Relaxed structures: NiMoO4

In NiMoO4, one Mo atom in 4 was replaced by Si, Ca or La. All runs used one cell of 24 atoms, in which the atoms and the lattice relaxed.

Si substituting for Mo in NiMoO4 (P2/c), 1 in 4, spin-polarized, not the ground state, relaxed in r2SCAN:
24
Lattice="-4.3965 0 -4.8269 4.5176 0 -4.8214 4.457 -5.4961 0.0027" pbc="T T T"
Mo 2.347 -3.73 -8.533
Ni 0.106 -0.886 -8.442
O 5.586 -4.871 -7.639
O 1.295 -2.147 -7.56
O 3.338 -3.344 -6.934
O -1.027 -0.673 -6.783
Ni 4.451 -4.699 -6.023
Mo 2.304 -1.754 -6.029
O -3.279 -0.673 -5.28
O 1.112 -0.634 -5.261
O 5.733 -3.324 -5.249
O 1.271 -3.344 -5.123
O -1.284 -2.085 -4.548
O 3.313 -2.147 -4.498
O 7.936 -4.871 -4.414
O 3.447 -4.804 -4.349
Ni 0.045 -0.896 -3.618
Mo 2.261 -3.73 -3.525
O 5.558 -4.804 -2.882
O 1.375 -2.085 -2.689
O 3.272 -3.324 -1.982
O -1.021 -0.634 -1.975
Ni 4.553 -4.699 -1.208
Si 2.244 -1.792 -1.205

Si substituting for Mo in NiMoO4 (P2/c), 1 in 4, spin-polarized, not the ground state, relaxed in PBEsol:
24
Lattice="-4.3605 0 -4.8421 4.4344 0 -4.7946 4.3974 -5.4578 0.0238" pbc="T T T"
Mo 2.286 -3.677 -8.506
Ni 0.065 -0.872 -8.432
O 5.453 -4.86 -7.599
O 1.222 -2.12 -7.563
O 3.272 -3.33 -6.891
O -1.052 -0.67 -6.804
Ni 4.375 -4.674 -5.997
Mo 2.245 -1.769 -6.011
O -3.253 -0.67 -5.266
O 5.646 -3.293 -5.221
O 1.056 -0.624 -5.239
O 1.218 -3.33 -5.132
O -1.243 -2.076 -4.529
O 3.268 -2.12 -4.459
O 7.832 -4.86 -4.375
O 3.398 -4.776 -4.34
Ni 0.028 -0.849 -3.614
Mo 2.203 -3.677 -3.516
O 5.452 -4.776 -2.84
O 1.298 -2.076 -2.698
O 3.205 -3.293 -1.959
O -1 -0.624 -1.988
Ni 4.475 -4.674 -1.183
Si 2.208 -1.806 -1.193

Si substituting for Mo in NiMoO4 (P2/c), 1 in 4, spin-polarized, not the ground state, relaxed in r2SCAN+rVV10:
24
Lattice="-4.373 0 -4.8128 4.501 0 -4.8143 4.437 -5.4785 -0.0007" pbc="T T T"
Mo 2.342 -3.718 -8.517
Ni 0.112 -0.884 -8.424
O 5.567 -4.86 -7.623
O 1.29 -2.146 -7.546
O 3.335 -3.332 -6.919
O -1.016 -0.666 -6.769
Ni 4.439 -4.683 -6.013
Mo 2.298 -1.751 -6.017
O -3.261 -0.666 -5.265
O 5.703 -3.313 -5.245
O 1.11 -0.628 -5.248
O 1.262 -3.332 -5.116
O -1.272 -2.078 -4.534
O 3.307 -2.146 -4.489
O 7.904 -4.86 -4.413
O 3.436 -4.793 -4.344
Ni 0.048 -0.891 -3.61
Mo 2.255 -3.718 -3.518
O 5.534 -4.793 -2.878
O 1.368 -2.078 -2.686
O 3.267 -3.313 -1.976
O -1.014 -0.628 -1.972
Ni 4.531 -4.683 -1.209
Si 2.235 -1.778 -1.204

Ca substituting for Mo in NiMoO4 (P2/c), 1 in 4, spin-polarized, not the ground state, relaxed in r2SCAN:
24
Lattice="-4.3226 0 -4.9984 4.6919 0 -5.21 4.5073 -5.4514 -0.1058" pbc="T T T"
Mo 2.597 -3.604 -9.055
Ni 0.323 -0.674 -8.932
O 5.923 -4.769 -8.249
O 1.515 -2.086 -8.031
O -0.585 -0.503 -7.403
O 3.518 -3.407 -7.269
Ni 4.704 -4.685 -6.5
Mo 2.484 -1.804 -6.433
O 1.259 -0.668 -5.674
O 1.45 -3.407 -5.598
O 5.808 -3.484 -5.484
O -3.461 -0.503 -5.251
O 8.06 -4.769 -4.829
O 3.454 -2.086 -4.835
O 3.566 -4.898 -4.74
O -1.052 -2.149 -4.37
Mo 2.372 -3.604 -3.811
Ni 0.138 -0.777 -3.828
O 1.329 -2.149 -3.287
O 5.726 -4.898 -3.128
O 3.483 -3.484 -2.384
O -0.983 -0.668 -1.983
Ni 4.587 -4.685 -1.367
Ca 2.3 -1.654 -1.329

Ca substituting for Mo in NiMoO4 (P2/c), 1 in 4, spin-polarized, not the ground state, relaxed in PBEsol:
24
Lattice="-4.2933 0 -4.9954 4.6403 0 -5.19 4.4668 -5.4298 -0.0973" pbc="T T T"
Mo 2.548 -3.576 -9.026
Ni 0.304 -0.668 -8.912
O 5.847 -4.757 -8.216
O 1.472 -2.07 -8.024
O -0.607 -0.496 -7.397
O 3.487 -3.39 -7.243
Ni 4.653 -4.67 -6.479
Mo 2.45 -1.824 -6.415
O 1.226 -0.664 -5.658
O 1.414 -3.39 -5.586
O 5.737 -3.485 -5.47
O -3.426 -0.496 -5.238
O 7.987 -4.757 -4.808
O 3.429 -2.07 -4.805
O 3.528 -4.879 -4.734
O -1.042 -2.131 -4.366
Mo 2.352 -3.576 -3.803
Ni 0.13 -0.768 -3.82
O 1.302 -2.131 -3.273
O 5.666 -4.879 -3.1
O 3.457 -3.485 -2.364
O -0.965 -0.664 -1.981
Ni 4.541 -4.67 -1.355
Ca 2.277 -1.661 -1.322

Ca substituting for Mo in NiMoO4 (P2/c), 1 in 4, spin-polarized, not the ground state, relaxed in r2SCAN+rVV10:
24
Lattice="-4.3043 0 -4.9848 4.6679 0 -5.1924 4.4861 -5.4349 -0.1038" pbc="T T T"
Mo 2.579 -3.595 -9.026
Ni 0.318 -0.675 -8.905
O 5.891 -4.758 -8.213
O 1.498 -2.08 -8.01
O -0.593 -0.502 -7.383
O 3.504 -3.391 -7.245
Ni 4.678 -4.67 -6.479
Mo 2.47 -1.798 -6.413
O 1.436 -3.391 -5.581
O 1.248 -0.664 -5.649
O 5.773 -3.47 -5.469
O -3.439 -0.502 -5.235
O 8.022 -4.758 -4.82
O 3.443 -2.08 -4.815
O 3.543 -4.885 -4.729
O -1.043 -2.143 -4.361
Mo 2.362 -3.595 -3.799
Ni 0.136 -0.775 -3.816
O 1.316 -2.143 -3.272
O 5.702 -4.885 -3.111
O 3.472 -3.47 -2.372
O -0.975 -0.664 -1.984
Ni 4.567 -4.67 -1.361
Ca 2.289 -1.656 -1.324

La substituting for Mo in NiMoO4 (P2/c), 1 in 4, spin-polarized, not the ground state, relaxed in r2SCAN:
24
Lattice="-4.3539 0 -5.0317 4.7856 0 -5.3094 4.5697 -5.5277 -0.1389" pbc="T T T"
Mo 2.664 -3.737 -9.101
Ni 0.378 -0.656 -9.048
O 6.088 -4.855 -8.446
O 1.599 -2.119 -8.121
O -0.484 -0.465 -7.5
O 3.653 -3.416 -7.347
Ni 4.84 -4.719 -6.588
Mo 2.555 -1.803 -6.533
O 1.325 -0.657 -5.763
O 1.456 -3.416 -5.718
O 5.914 -3.545 -5.536
O -3.546 -0.465 -5.288
O 3.595 -4.935 -4.911
O 8.161 -4.855 -4.897
O 3.511 -2.119 -4.944
O -1.111 -2.262 -4.358
Mo 2.446 -3.737 -3.965
Ni 0.162 -0.831 -3.878
O 1.435 -2.262 -3.398
O 5.869 -4.935 -3.123
O 3.549 -3.545 -2.497
O -1.001 -0.657 -1.993
Ni 4.623 -4.719 -1.445
La 2.339 -1.622 -1.362

La substituting for Mo in NiMoO4 (P2/c), 1 in 4, spin-polarized, not the ground state, relaxed in r2SCAN+rVV10:
24
Lattice="-4.327 0 -5.0164 4.7621 0 -5.2985 4.5445 -5.5131 -0.141" pbc="T T T"
Mo 2.656 -3.73 -9.079
Ni 0.381 -0.663 -9.026
O 6.057 -4.845 -8.41
O 1.586 -2.112 -8.106
O -0.49 -0.458 -7.489
O 3.642 -3.401 -7.329
Ni 4.82 -4.707 -6.577
Mo 2.544 -1.801 -6.517
O 1.446 -3.401 -5.706
O 1.314 -0.655 -5.742
O 5.876 -3.53 -5.525
O -3.511 -0.458 -5.264
O 3.577 -4.924 -4.906
O 8.12 -4.845 -4.906
O 3.502 -2.112 -4.929
O -1.095 -2.258 -4.346
Mo 2.432 -3.73 -3.956
Ni 0.163 -0.828 -3.868
O 1.422 -2.258 -3.39
O 5.839 -4.924 -3.113
O 3.539 -3.53 -2.493
O -0.988 -0.655 -1.994
Ni 4.596 -4.707 -1.441
La 2.327 -1.624 -1.36
